Computed properties of TlCu7O4 (P2/m)

This crystal was modelled from InCu7O4 (P2/m; itself made from Cu2O by substitution) by replacing In by Tl.

The geometry is from r2SCAN (VASP, 520 eV cutoff) under symmetry constraints. Single-point runs followed with the hybrid HSEsol (VASP). Values from PBE (GPAW) follow a separate relaxation.

Computing times, on virtual CPUs of a shared server
Method | k-points | One run
r2SCAN (VASP) | 6×4×4 | not given
r2SCAN (GPAW) | 6×4×4 | 11 min on 8 CPUs
PBE (GPAW) | 6×4×4 | 4.4 min on 8 CPUs
r2SCAN+rVV10 (VASP) | 6×4×4 | not given
HSEsol (VASP) | 3×2×2 | not given
One run is the wall time to compute the 12-atom cell from scratch, at fixed geometry with those k-points, plus any analysis of its bands, orbitals and charges, which differs between methods.

The HSEsol k-mesh misses a band edge, which was reached by a step of 0.13 eV along the r2SCAN bands. Spin-orbit coupling is left out of the properties listed below, though the crystal holds Tl.

The crystal is monoclinic (P2/m). Its primitive cell in extended XYZ format, in Å:
12
Lattice="0 0.7764 4.2521 -5.9347 0 0 0 -6.8859 -0.0396" pbc="T T T"
O 0 -4.883 2.854
O 0 -1.227 1.359
O -2.967 -0.949 3.515
O -2.967 -5.16 0.698
Cu -4.431 -5.154 1.844
Cu -1.504 -5.154 1.844
Cu 0 0 0
Cu -1.504 -0.955 2.368
Cu -2.967 0 0
Cu -4.431 -0.955 2.368
Cu -2.967 -3.443 -0.02
Tl 0 -3.443 -0.02

Property | r2SCAN | HSEsol | PBE
Band gap (eV) | 0.56 | 1.22 | 0.53
Formation energy (eV/atom) | n/a | n/a | −0.387
Volume per atom (Å³) | 14.47 | n/a | 15.09
Harmonic-mean electron mass (m_e) | 0.180 | n/a | 0.197

In r2SCAN the gap is indirect; the valence edge is mainly Cu d and O p; the conduction edge is mainly Cu p and Tl p. r2SCAN+rVV10 in the program VASP disagrees on the formation energy, giving −0.514 eV/atom.

At 0 K, the machine-learned potential MACE-MPA-0+D3(BJ) finds no imaginary vibration in a supercell of 48 atoms.